Monoclinic InGaAl2Sb3As from first principles

InGaAl2Sb3As was derived from InGaAl2As4 (Cm; itself made from AlAs by substitution) by replacing 75% of the As by Sb in an ordered pattern.

How was it computed?
r2SCAN: meta-GGA DFT (our DFT code), gave the structure
HSE06: hybrid DFT (VASP), at the r2SCAN geometry
PBEsol: plane-wave DFT (our DFT code), relaxed for itself

Computing times, on virtual CPUs of a shared AMD EPYC server
Method | k-points | One run
r2SCAN (our DFT code) | 6×6×4 | 2 min on 1 CPU
PBEsol (our DFT code) | 6×6×4 | 67 s on 1 CPU
TASK (VASP) | 6×6×4 | not given
HSE06 (VASP) | 4×4×2 | not given
One run is the wall time to compute the 8-atom cell from scratch, at fixed geometry with those k-points, plus any analysis of its bands, orbitals and charges, which differs between methods.

Spin-orbit coupling is left out of the properties listed below, though the crystal holds Sb.

Where are the atoms?
The crystal is monoclinic (Cm). Its primitive cell in extended XYZ format, in Å:
8
Lattice="7.1857 -2.172 -0.0099 7.1857 2.172 -0.0099 -1.3167 0 7.4268" pbc="T T T"
Al 12.888 0 7.353
Al 6.603 0 3.747
Ga 2.659 0 5.668
Sb 7.691 0 1.322
Sb 0.047 0 5.169
Sb 3.978 0 3.363
As 10.47 0 6.84
In 10.487 0 1.731

What is known of its stability?
At 0 K, r2SCAN finds no imaginary vibration at the zone centre. Its r2SCAN energy of mixing from InGaAl2As4 and InGaAl2Sb4 in the Cm structure is +27 meV/atom.

What does the calculation predict?
Property | Method and value
Band gap (eV) | r2SCAN gives 0.26, HSE06 gives 0.57, PBEsol gives 0.00
Formation energy (eV/atom) | r2SCAN gives −0.285, PBEsol gives −0.136
Volume per atom (Å³) | r2SCAN gives 28.97, PBEsol gives 28.68
Bulk modulus (GPa) | PBEsol gives 53

The r2SCAN gap is so narrow that the bands may be crossed or inverted.